Relaxed structures: InAs

The amount of Ta in InAs was varied, by putting it in place of one In atom in cells of 48, 32 and 16 atoms. In each cell the atoms and the lattice relaxed.

Ta substituting for In in InAs (P63mc), 4.17% Ta, spin-polarized, relaxed in r2SCAN:
{"group": "R3", "cell": {"a": 14.925, "c": 21.256}, "sites": [["As", "3a", 0, 0, 0.1253], ["As", "3a", 0, 0, 0.4579], ["As", "3a", 0, 0, 0.7856], ["As", "9b", 0.0003, 0.5001, 0.1256], ["As", "9b", 0.0005, 0.833, 0.2917], ["As", "9b", 0.0007, 0.3336, 0.9582], ["As", "9b", 0.1606, 0.1604, 0.6267], ["As", "9b", 0.1666, 0.8331, 0.7913], ["As", "9b", 0.1667, 0.8332, 0.1252], ["As", "9b", 0.1668, 0.1664, 0.9577], ["In", "3a", 0, 0, 0.0007], ["In", "3a", 0, 0, 0.3334], ["In", "9b", 0.0001, 0.5005, 0.6671], ["In", "9b", 0.0002, 0.8332, 0.1669], ["In", "9b", 0.0002, 0.8339, 0.8328], ["In", "9b", 0.0003, 0.4996, 0.3333], ["In", "9b", 0.0005, 0.3335, 0.8335], ["In", "9b", 0.1663, 0.1661, 0.5007], ["In", "9b", 0.1664, 0.3337, 0.3341], ["Ta", "3a", 0, 0, 0.6655]]}

Ta substituting for In in InAs (P63mc), 4.17% Ta, spin-polarized, relaxed in PBEsol:
{"group": "R3", "cell": {"a": 14.861, "c": 21.181}, "sites": [["As", "3a", 0, 0, 0.2913], ["As", "3a", 0, 0, 0.6175], ["As", "3a", 0, 0, 0.9588], ["As", "9b", 0.0002, 0.4999, 0.959], ["As", "9b", 0.0005, 0.833, 0.1251], ["As", "9b", 0.0009, 0.3337, 0.7914], ["As", "9b", 0.1596, 0.1596, 0.4603], ["As", "9b", 0.1664, 0.8329, 0.6245], ["As", "9b", 0.1665, 0.1663, 0.7909], ["As", "9b", 0.1667, 0.8333, 0.9587], ["In", "3a", 0, 0, 0.1669], ["In", "3a", 0, 0, 0.8343], ["In", "9b", 0.0001, 0.8332, 0.0004], ["In", "9b", 0.0001, 0.4994, 0.1665], ["In", "9b", 0.0002, 0.8344, 0.6659], ["In", "9b", 0.0002, 0.5005, 0.5006], ["In", "9b", 0.0008, 0.3336, 0.6668], ["In", "9b", 0.1663, 0.1661, 0.3343], ["In", "9b", 0.1664, 0.3338, 0.1676], ["Ta", "3a", 0, 0, 0.4984]]}

Ta substituting for In in InAs (P63mc), 6.25% Ta, spin-polarized, relaxed in r2SCAN:
32
Lattice="0 7.4577 -7.0792 0 -7.4572 -7.0787 -8.6096 0.0002 -7.0789" pbc="T T T"
In -6.453 1.245 -17.692
As -4.3 -2.491 -15.057
As -6.447 1.25 -15.043
In -6.453 -1.241 -14.151
In -2.152 -1.245 -14.143
In -4.292 2.489 -14.149
As -4.303 -4.965 -11.499
As -6.451 -1.243 -11.498
As -2.152 -1.242 -11.501
As -4.303 2.482 -11.497
As -0.002 2.482 -11.497
As -6.463 6.214 -11.498
In -4.301 -2.483 -10.593
In -0.004 -2.483 -10.593
In -6.462 1.245 -10.614
In -2.152 1.241 -10.598
In -4.295 4.979 -10.634
As -2.152 -6.227 -7.978
As -6.467 1.249 -7.964
As -0.005 4.966 -7.978
As -4.232 -2.442 -7.925
As -0.072 -2.442 -7.925
As -2.152 1.161 -7.928
In -0.013 -4.969 -7.07
In -6.461 -1.242 -7.072
Ta -2.152 -1.24 -7.106
In -4.306 2.48 -7.073
In 0.001 2.48 -7.073
As -2.152 -1.243 -4.549
As -0.001 2.492 -4.421
In -0.01 -2.479 -3.555
In -2.152 1.228 -3.551

Ta substituting for In in InAs (P63mc), 6.25% Ta, spin-polarized, relaxed in PBEsol:
32
Lattice="0 7.4318 -7.0533 0 -7.4275 -7.0488 -8.5781 0.0021 -7.051" pbc="T T T"
In -6.427 1.246 -17.624
As -4.281 -2.479 -15.001
As -6.421 1.251 -14.985
In -6.425 -1.231 -14.094
In -2.145 -1.239 -14.081
In -8.574 2.474 -14.094
In -4.271 2.482 -14.093
As -6.426 -1.235 -11.45
As -6.441 6.194 -11.453
As -4.286 -4.943 -11.45
As -2.145 -1.233 -11.449
As -4.288 2.475 -11.45
As -0.001 2.475 -11.45
In -6.44 1.244 -10.573
In -2.145 1.241 -10.553
In -4.277 4.965 -10.6
In -4.283 -2.47 -10.545
In -0.006 -2.47 -10.545
As -2.145 -6.209 -7.951
As -0.008 4.948 -7.952
As -4.202 -2.42 -7.881
As -0.087 -2.42 -7.881
As -2.145 1.143 -7.889
As -6.446 1.248 -7.934
Ta -2.145 -1.23 -7.087
In -0.018 -4.95 -7.04
In -6.442 -1.233 -7.043
In -4.293 2.472 -7.043
As -2.145 -1.239 -4.567
As -0.003 2.485 -4.401
In -0.012 -2.467 -3.546
In -2.145 1.219 -3.544

Ta substituting for In in InAs (P63mc), 6.25% Ta, spin-polarized, relaxed in HISS:
32
Lattice="0 7.3999 -7.0185 0 -7.3958 -7.0142 -8.5497 0.002 -7.0164" pbc="T T T"
As -8.548 2.47 -18.419
In -8.547 -2.465 -17.523
In -6.41 1.239 -17.538
As -4.271 -2.46 -14.911
As -6.411 1.241 -14.909
In -6.412 -1.231 -14.029
In -2.137 -1.228 -14.019
In -4.274 2.478 -14.034
As -4.27 -4.931 -11.398
As -6.411 -1.233 -11.397
As -2.137 -1.232 -11.394
As -4.277 2.468 -11.403
As -6.413 6.165 -11.399
In -4.278 -2.467 -10.506
In -6.415 1.237 -10.522
In -2.137 1.242 -10.515
In -4.261 4.94 -10.528
As -2.137 -6.164 -7.89
As -4.241 -2.435 -7.87
As -0.034 -2.435 -7.87
As -6.414 1.239 -7.893
As -2.137 1.192 -7.884
As -0.004 4.935 -7.897
In 0 -4.922 -7.015
In -6.412 -1.233 -7.013
Ta -2.137 -1.228 -7.044
In -4.269 2.468 -7.016
In -0.006 2.468 -7.016
As -2.137 -1.239 -4.455
As -0.004 2.465 -4.384
In -0.013 -2.46 -3.509
In -2.137 1.209 -3.508

Ta substituting for In in InAs (P63mc), 12.5% Ta, spin-polarized, relaxed in r2SCAN:
16
Lattice="2.149 3.7248 7.061 -2.1513 -3.7234 7.061 8.6018 -0.0008 -0.0014" pbc="T T T"
As 2.15 -1.249 2.657
As 6.454 -1.244 2.653
In 2.145 1.244 3.518
In 6.465 1.244 3.534
As -0.068 -2.443 6.223
As 4.361 -2.45 6.204
As 2.141 1.247 6.163
As 6.452 1.172 6.204
Ta 6.441 -1.236 7.036
In 2.15 -1.233 7.066
In 4.293 2.478 7.066
In 8.601 2.482 7.073
As 6.453 -1.243 9.598
As 2.156 -1.237 9.718
In 2.148 1.243 10.619
In 6.454 1.228 10.595

Ta substituting for In in InAs (P63mc), 12.5% Ta, spin-polarized, relaxed in PBEsol (doubtful):
16
Lattice="2.1518 3.7087 7.0436 -2.1359 -3.7179 7.0436 8.5737 0.0011 0.0097" pbc="T T T"
As 2.131 -1.251 2.677
As 6.422 -1.232 2.678
In 2.129 1.246 3.484
In 6.453 1.254 3.53
As 2.141 1.24 6.118
As -0.075 -2.432 6.248
As 4.394 -2.443 6.205
As 6.456 1.13 6.205
Ta 6.437 -1.241 6.976
In 2.171 -1.214 7.074
In 4.28 2.44 7.074
In 8.603 2.46 7.093
As 6.441 -1.243 9.477
As 2.157 -1.225 9.72
In 2.131 1.245 10.622
In 6.436 1.207 10.574

Ta substituting for In in InAs (P63mc), 12.5% Ta, spin-polarized, relaxed in HISS:
16
Lattice="2.1302 3.698 6.9941 -2.1374 -3.6938 6.9941 8.5364 -0.0006 -0.0043" pbc="T T T"
As 2.136 -1.227 2.625
As 6.398 -1.23 2.632
In 2.114 1.243 3.501
In 6.414 1.245 3.507
As -0.029 -2.447 6.132
As 4.298 -2.444 6.137
As 2.125 1.237 6.126
As 6.399 1.195 6.137
In 2.132 -1.237 6.99
Ta 6.406 -1.235 6.956
In 4.271 2.468 6.99
In 8.523 2.471 7
As 6.394 -1.228 9.549
As 2.127 -1.234 9.619
In 2.136 1.231 10.497
In 6.392 1.216 10.501
